Relaxed structures: AgBiCl4

In a sheet of AgBiCl4, a fraction x of the Ag atoms was replaced by Na. Every composition used one cell of 12 atoms with 2 of these sites, and the atoms and the in-plane lattice relaxed.

A sheet of NaAgBi2Cl8, relaxed in PBEsol (Quantum ESPRESSO) (doubtful):
12
Lattice="0 -8.0198 0 7.1458 4.0099 0 0 0 16.1814" pbc="T T F"
Cl 2.602 -4.01 6.482
Cl 2.483 0 6.55
Cl 5.893 -1.914 6.758
Cl 5.893 1.914 6.758
Ag 0 -4.01 8.091
Bi 3.573 -2.005 8.091
Na 0 0 8.091
Bi 3.573 2.005 8.091
Cl 1.253 -5.924 9.423
Cl 1.253 -2.096 9.423
Cl 4.663 -4.01 9.632
Cl 4.544 0 9.699
